Monoclinic GaAl2P2Sb from first principles

GaAl2P2Sb was derived from GaAl2P2As (Cm; itself made from AlP by substitution) by replacing As by Sb.

Structure relaxed by PBEsol in the program VASP. Also run on that structure: G0W0@PBE (VASP). Relaxed separately: the machine-learned potential PET-OMat-S.

Computing times, on virtual CPUs of a shared Intel Xeon server
Method | k-points | One run
PBEsol (VASP) | 6×5×6 | not given
r2SCAN+D3(BJ) (VASP) | 6×5×6 | not given
HSE06@PBE (GPAW) | 4×3×4 | 4.9 min on 2 CPUs
G0W0@PBE (VASP) | 3×2×3 | not given
PET-OMat-S | n/a | under 1 s on 1 CPU
One run is the wall time to compute the 6-atom cell from scratch, at fixed geometry with those k-points, plus any analysis of its bands, orbitals and charges, which differs between methods.

The G0W0@PBE k-mesh misses a band edge, which was reached by a step of 0.16 eV along the PBEsol bands. The formation energy's elemental references include orthorhombic P. The hardness isn't simulated, but is estimated as 0.151 times the shear modulus, by Teter's empirical rule. In tests on known covalent crystals, that was typically within 20% of the measured hardness, and at times 50% off. It leaves out the hardening of real samples by alloying, dopants and other defects.

Property | PBEsol | G0W0@PBE | PET-OMat-S
Band gap (eV) | 0.70 | 1.45 | n/a
Formation energy (eV/atom) | −0.333 | n/a | −0.375
Volume per atom (Å³) | 22.92 | n/a | 23.59
Bulk modulus (GPa) | 72 | n/a | 66
Vickers hardness estimate (GPa) | 6.1 | n/a | 6.0
Harmonic-mean electron mass (m_e) | 0.342 | n/a | n/a

In PBEsol the gap is direct; the valence edge is mainly Sb p.

At 0 K, PBEsol finds no imaginary vibration at the zone centre.

Monoclinic, Cm (No. 8), with a = 13.318 Å, b = 4.017 Å, c = 5.680 Å, β = 115.2°
Al 2a (0.9994, 0, 0.961), 2a (0.6805, 0, 0.700)
P 2a (0.8301, 0, 0.578), 2a (0.1700, 0, 0.920)
Ga 2a (0.3203, 0, 0.338)
Sb 2a (0.4997, 0, 0.254)

Ga has 3 P at 2.37 to 2.40 and 1 Sb at 2.63 Å.